NbPt2 (Fd-3m)

This crystal was built from NbCo2 (Fd-3m) by replacing Co by Pt.

Method
The geometry is from r2SCAN (our DFT code, 500 eV cutoff) under symmetry constraints. Values from the hybrid HSE06 (our DFT code), PBEsol (our DFT code) and the machine-learned potential PET-OMat-S follow a separate relaxation.

Computing times, on virtual CPUs of a shared AMD EPYC server
Method | k-points | One run
r2SCAN (our DFT code) | 9×9×9 | 33 s on 1 CPU
r2SCAN (VASP) | 9×9×9 | not given
PBEsol (our DFT code) | 9×9×9 | 17 s on 1 CPU
rSCAN (VASP) | 9×9×9 | not given
r2SCAN-L (VASP) | 9×9×9 | not given
HSE06 (our DFT code) | 7×7×7 | 52 s on 4 CPUs
HSE12 (our DFT code) | 7×7×7 | 43 s on 4 CPUs
PET-OMat-S | n/a | under 1 s on 1 CPU
One run is the wall time to compute the 6-atom cell from scratch, at fixed geometry with those k-points, plus any analysis of its bands, orbitals and charges, which differs between methods.

A machine-learned potential finds that this structure, once disturbed, distorts and gains at least 73 meV per atom. HSE06 tends to make a metal's bands too wide and its moments too large, so a GGA is often nearer to measurement. The density of states is a broadened average over interpolated bands, and can be 20% or more from the value at the Fermi level itself.

Properties
Formation energy (eV/atom): r2SCAN gives −0.318, HSE06 gives −0.347, PBEsol gives −0.301, PET-OMat-S gives −0.312
Volume per atom (Å³): r2SCAN gives 16.51, HSE06 gives 16.31, PBEsol gives 16.25, PET-OMat-S gives 16.83
Bulk modulus (GPa): r2SCAN gives 259, HSE06 gives 268, PBEsol gives 267, PET-OMat-S gives 234
Density of states at E_F (states/eV per atom): r2SCAN gives 1.15, HSE06 gives 1.04, PBEsol gives 1.10
Shear modulus (GPa): r2SCAN gives 122, HSE06 gives 119, PBEsol gives 130, PET-OMat-S gives 102
Debye temperature from elasticity (K): r2SCAN gives 358, HSE06 gives 353, PBEsol gives 368, PET-OMat-S gives 330

It has no band gap in r2SCAN, and the states at the Fermi level are mainly Nb d and Pt d. It has none in HSE06 or HSE12 either.

Stability
At 0 K, PBEsol finds it unstable, with imaginary vibration at the zone centre (down to 68i cm⁻¹).

Structure
{"space_group": "Fd-3m (No. 227, origin choice 1)", "abc_angstrom": [7.345, 7.345, 7.345], "angles": [90, 90, 90], "sites": [["Pt", "16d", 0.125, 0.125, 0.625], ["Nb", "8a", 0, 0, 0]]}